Computed properties of Ag3Cu3Bi2 (Pmm2)

This crystal was built from Ag3Cu3Sn2 (Pmm2; itself made from Ag3Sn by substitution) by replacing Sn by Bi.

Structure relaxed by PBE in the program VASP. Relaxed separately: the machine-learned potential PET-OMat-S.

Computing times, on virtual CPUs of a shared server
Method | k-points | One run
PBE (VASP) | 8×6×7 | not given
MS2 (GPAW) | 8×6×7 | 5 min on 8 CPUs
PET-OMat-S | n/a | under 1 s on 1 CPU
One run is the wall time to compute the 8-atom cell from scratch, at fixed geometry with those k-points, plus any analysis of its bands, orbitals and charges, which differs between methods.

The density of states is a broadened average over interpolated bands, and can be 20% or more from the value at the Fermi level itself.

Formation energy (eV/atom): PBE gives 0.149, PET-OMat-S gives 0.152
Volume per atom (Å³): PBE gives 19.16, PET-OMat-S gives 19.03
Bulk modulus (GPa): PET-OMat-S gives 74
Density of states at E_F (states/eV per atom): PBE gives 0.39

It has no band gap in PBE.

At 0 K, PET-OMat-S finds a vibration that is very soft or unstable. In PBE it is unstable against its elements.

The crystal is orthorhombic (Pmm2). Its primitive cell in JSON:
{"lattice_angstrom": [[0.0, 0.0, 4.4776], [5.841, 0.0, 0.0], [0.0, 5.862, 0.0]], "species": ["Cu", "Cu", "Cu", "Ag", "Ag", "Ag", "Bi", "Bi"], "fractional": [[0.0, 0.5, 0.2352], [0.0, 0.2634, 0.8649], [0.0, 0.7366, 0.8649], [0.5, 0.0, 0.7377], [0.5, 0.2564, 0.1422], [0.5, 0.7436, 0.1422], [0.0, 0.0, 0.377], [0.5, 0.5, 0.6359]]}